Relaxed structures: ZrPtSi2

The amount of As in ZrPtSi2 was varied, by putting it in place of one Si atom (next to 4 Pt, 3 Si and 3 Zr) in cells of 32, 16 and 8 atoms. In each cell the atoms and the lattice relaxed.

ZrPtSi2 (Pmn21), relaxed in LDA (VASP):
{"group": "Pmn2_1", "cell": {"a": 4.05, "b": 5.724, "c": 5.272}, "sites": [["Pt", "2a", 0, 0.3954, 0.6389], ["Si", "2a", 0, 0.3491, 0.1372], ["Si", "2a", 0, 0.7665, 0.3602], ["Zr", "2a", 0, 0.9081, 0.8637]]}

As substituting for Si (next to 4 Pt, 3 Si and 3 Zr) in ZrPtSi2 (Pmn21), 6.25% As, relaxed in LDA (VASP):
32
Lattice="8.1472 0 0 -4.0736 -5.7198 -5.2988 4.0736 5.7113 -5.2896" pbc="T T T"
Si 4.074 -1.367 -8.671
Si 0 -1.294 -8.685
Zr 2.126 0.529 -8.648
Zr 6.021 0.529 -8.648
Pt 4.074 -3.467 -7.259
Pt 0 -3.446 -7.282
Si 2.046 -2.014 -7.194
Si 6.101 -2.014 -7.194
Pt 8.147 2.235 -7.125
Pt 4.074 2.272 -7.15
Si -1.996 -4.378 -6.079
Si 1.996 -4.378 -6.079
Zr 0 -0.544 -6.011
Zr 4.074 -0.52 -6.004
Si 2.046 1.327 -6.017
Si 6.101 1.327 -6.017
Si 0 -3.71 -4.634
Pt 1.999 -2.235 -4.552
Pt 6.148 -2.235 -4.552
Si 4.074 2.021 -4.566
Si 8.147 2.002 -4.56
Pt 6.121 3.47 -4.55
Pt 10.173 3.47 -4.55
As 4.074 -3.868 -4.506
Si 0 -1.344 -3.379
Si 4.074 -1.317 -3.396
Zr 2.033 0.522 -3.376
Zr 6.114 0.522 -3.376
Si 2.045 -2.008 -1.95
Si 6.102 -2.008 -1.95
Zr 0 -0.541 -0.734
Zr 4.074 -0.534 -0.739

As substituting for Si (next to 4 Pt, 3 Si and 3 Zr) in ZrPtSi2 (Pmn21), 12.5% As, relaxed in LDA (VASP):
16
Lattice="-4.1191 0.0587 -5.3434 4.1191 0.0587 -5.3434 4.1191 -5.7161 0.0626" pbc="T T T"
Pt 1.965 -2.029 -9.911
Si 0 -1.003 -8.771
Si 2.04 -1.937 -7.358
Pt 4.119 -3.406 -7.215
Pt 0 -3.307 -7.05
Zr 0 -0.431 -6.084
Si 2.051 -4.239 -6.018
Si 6.187 -4.239 -6.018
Si 4.119 -3.506 -4.727
Pt 2.154 -2.088 -4.568
As 0 -4.371 -4.204
Si 0 -1.473 -3.516
Zr 2.382 -5.092 -3.341
Zr 5.856 -5.092 -3.341
Si 2.079 -1.996 -2.015
Zr 0 -0.579 -0.856

As substituting for Si (next to 4 Pt, 3 Si and 3 Zr) in ZrPtSi2 (Pmn21), 25% As, relaxed in LDA (VASP):
8
Lattice="-3.72 0 0 0 -0.5903 -6.2251 0 -5.7802 -0.6437" pbc="T T T"
As 0 -3.892 -5.99
Pt -1.86 -2.076 -5.37
Zr -1.86 -5.114 -4.311
Si 0 -1.283 -4.147
Si -1.86 -2.591 -2.931
Pt 0 -4.141 -2.2
Zr 0 -1.207 -1.471
Si -1.86 -5.178 -1.055
